Relaxed structures: RbICl2

In RbICl2, every Rb atom was replaced by Li, Na or Cs. Each began in the structure of RbICl2, and the atoms and the lattice relaxed within its symmetry.

RbICl2 (P63/mmc), relaxed in rMS-RPBEl (VASP):
{"group": "P6_3/mmc", "cell": {"a": 5.637, "c": 15.879}, "sites": [["Cl", "4f", "1/3", "2/3", 0.0876], ["I", "2c", "1/3", "2/3", 0.25], ["Rb", "2a", 0, 0, 0]]}

RbICl2 (P63/mmc), relaxed in r2SCANh+SOC (our DFT code):
{"group": "P6_3/mmc", "cell": {"a": 5.284, "c": 15.492}, "sites": [["Cl", "4f", "1/3", "2/3", 0.084], ["I", "2c", "1/3", "2/3", 0.25], ["Rb", "2a", 0, 0, 0]]}

RbICl2 (P63/mmc), relaxed in WC (SIESTA):
{"group": "P6_3/mmc", "cell": {"a": 5.298, "c": 15.068}, "sites": [["Cl", "4f", "1/3", "2/3", 0.0785], ["I", "2c", "1/3", "2/3", 0.25], ["Rb", "2a", 0, 0, 0]]}

LiICl2 (P63/mmc), relaxed in rMS-RPBEl (VASP):
{"group": "P6_3/mmc", "cell": {"a": 4.297, "c": 15.387}, "sites": [["Cl", "4f", "1/3", "2/3", 0.0822], ["I", "2c", "1/3", "2/3", 0.25], ["Li", "2a", 0, 0, 0]]}

LiICl2 (P63/mmc), relaxed in r2SCANh+SOC (our DFT code):
{"group": "P6_3/mmc", "cell": {"a": 4.041, "c": 15.357}, "sites": [["Cl", "4f", "1/3", "2/3", 0.082], ["I", "2c", "1/3", "2/3", 0.25], ["Li", "2a", 0, 0, 0]]}

LiICl2 (P63/mmc), relaxed in WC (SIESTA):
{"group": "P6_3/mmc", "cell": {"a": 4.035, "c": 15.24}, "sites": [["Cl", "4f", "1/3", "2/3", 0.0801], ["I", "2c", "1/3", "2/3", 0.25], ["Li", "2a", 0, 0, 0]]}

NaICl2 (P63/mmc), relaxed in r2SCANh+SOC (our DFT code):
{"group": "P6_3/mmc", "cell": {"a": 4.338, "c": 15.645}, "sites": [["Cl", "4f", "1/3", "2/3", 0.0853], ["I", "2c", "1/3", "2/3", 0.25], ["Na", "2a", 0, 0, 0]]}

NaICl2 (P63/mmc), relaxed in WC (SIESTA):
{"group": "P6_3/mmc", "cell": {"a": 4.423, "c": 15.405}, "sites": [["Cl", "4f", "1/3", "2/3", 0.0819], ["I", "2c", "1/3", "2/3", 0.25], ["Na", "2a", 0, 0, 0]]}

CsICl2 (P63/mmc), relaxed in r2SCANh+SOC (our DFT code):
{"group": "P6_3/mmc", "cell": {"a": 5.705, "c": 15.153}, "sites": [["Cl", "4f", "1/3", "2/3", 0.0805], ["Cs", "2a", 0, 0, 0], ["I", "2c", "1/3", "2/3", 0.25]]}

CsICl2 (P63/mmc), relaxed in HSE06 (our DFT code):
{"group": "P6_3/mmc", "cell": {"a": 5.698, "c": 15.484}, "sites": [["Cl", "4f", "1/3", "2/3", 0.0852], ["Cs", "2a", 0, 0, 0], ["I", "2c", "1/3", "2/3", 0.25]]}

CsICl2 (P63/mmc), relaxed in WC (SIESTA):
{"group": "P6_3/mmc", "cell": {"a": 5.651, "c": 14.681}, "sites": [["Cl", "4f", "1/3", "2/3", 0.074], ["Cs", "2a", 0, 0, 0], ["I", "2c", "1/3", "2/3", 0.25]]}

CsICl2 (P63/mmc), held on the lattice of RbICl2, relaxed in r2SCAN (our DFT code):
{"group": "P6_3/mmc", "cell": {"a": 5.324, "c": 15.342}, "sites": [["Cl", "4f", "1/3", "2/3", 0.0839], ["Cs", "2a", 0, 0, 0], ["I", "2c", "1/3", "2/3", 0.25]]}

CsICl2 (P63/mmc), held on the lattice of RbICl2, relaxed in PBEsol (our DFT code):
{"group": "P6_3/mmc", "cell": {"a": 5.287, "c": 15.148}, "sites": [["Cl", "4f", "1/3", "2/3", 0.0827], ["Cs", "2a", 0, 0, 0], ["I", "2c", "1/3", "2/3", 0.25]]}

CsICl2 (P63/mmc), held on the lattice of RbICl2, relaxed in r2SCANh+SOC (our DFT code):
{"group": "P6_3/mmc", "cell": {"a": 5.284, "c": 15.489}, "sites": [["Cl", "4f", "1/3", "2/3", 0.0857], ["Cs", "2a", 0, 0, 0], ["I", "2c", "1/3", "2/3", 0.25]]}

CsICl2 (P63/mmc), held on the lattice of RbICl2, relaxed in HSE06 (our DFT code):
{"group": "P6_3/mmc", "cell": {"a": 5.341, "c": 15.538}, "sites": [["Cl", "4f", "1/3", "2/3", 0.0871], ["Cs", "2a", 0, 0, 0], ["I", "2c", "1/3", "2/3", 0.25]]}

CsICl2 (P63/mmc), held on the lattice of RbICl2, relaxed in WC (SIESTA):
{"group": "P6_3/mmc", "cell": {"a": 5.297, "c": 15.072}, "sites": [["Cl", "4f", "1/3", "2/3", 0.0799], ["Cs", "2a", 0, 0, 0], ["I", "2c", "1/3", "2/3", 0.25]]}
